Computed properties of Bi4Se4IBr3 (Cm)

Bi4Se4IBr3 was modelled from BiSeI (P21/m) by replacing 75% of the I by Br in an ordered pattern.

Structure relaxed by r2SCAN+D3(BJ) in our DFT code. Relaxed separately: the hybrid HSE06+D3(BJ) (our DFT code) and rVV10 (our DFT code).

Computing times, on virtual CPUs of a shared AMD EPYC server
Method | k-points | One run
r2SCAN+D3(BJ) (our DFT code) | 4×4×4 | 2.6 min on 1 CPU
rVV10 (our DFT code) | 4×4×4 | 95 s on 1 CPU
r2SCAN+D4 (VASP) | 4×4×4 | not given
TASK (VASP) | 4×4×4 | not given
HSE06+D3(BJ) (our DFT code) | 2×2×2 | 76 s on 1 CPU
One run is the wall time to compute the 12-atom cell from scratch, at fixed geometry with those k-points, plus any analysis of its bands, orbitals and charges, which differs between methods. Semilocal runs correct the energies, forces and stresses of HSE06+D3(BJ) (our DFT code) for a coarse k-mesh, and a single run's time leaves them out.

Spin-orbit coupling is left out of the properties listed below, though the crystal holds Bi and I. The formation energy's elemental references include the Br2 molecule and the I2 molecule. HSE06+D3(BJ) (our DFT code): In tests on layered crystals, this functional made a layer's own lattice about 1% too small, and put the layers about 3% too close. The HSE06+D3(BJ) k-mesh is coarse, which can put its gap about 0.05 eV off.

The crystal is monoclinic (Cm). Its primitive cell in extended XYZ format, in Å:
12
Lattice="-0.2868 4.1585 6.485 -0.2868 -4.1585 6.485 7.3674 -4.1585 0.2199" pbc="T T T"
Se 6.615 -5.198 5.008
Se 6.612 -1.04 4.999
Se 0.186 -3.116 8.143
Se 0.186 1.037 8.143
Br 4.025 -1.04 8.314
Br 2.773 1.063 4.848
Br 2.773 -3.142 4.848
I 3.986 -5.198 8.545
Bi 1.377 -1.04 6.617
Bi 1.377 3.119 6.614
Bi 5.427 -7.285 6.53
Bi 5.427 -3.111 6.53

Property | Method and value
Band gap (eV) | r2SCAN+D3(BJ) gives 1.53, HSE06+D3(BJ) gives 1.74, rVV10 gives 0.95
Formation energy (eV/atom) | r2SCAN+D3(BJ) gives −0.689, HSE06+D3(BJ) gives −0.655, rVV10 gives −0.658
Volume per atom (Å³) | r2SCAN+D3(BJ) gives 33.16, HSE06+D3(BJ) gives 31.09, rVV10 gives 33.44
Bulk modulus (GPa) | HSE06+D3(BJ) gives 25, rVV10 gives 23

In r2SCAN+D3(BJ) the gap is indirect; the valence edge is mainly Se p; the conduction edge is mainly Bi p. TASK in the program VASP disagrees on the band gap, giving 2.24 eV.

At 0 K, r2SCAN+D3(BJ) finds no imaginary vibration at the zone centre.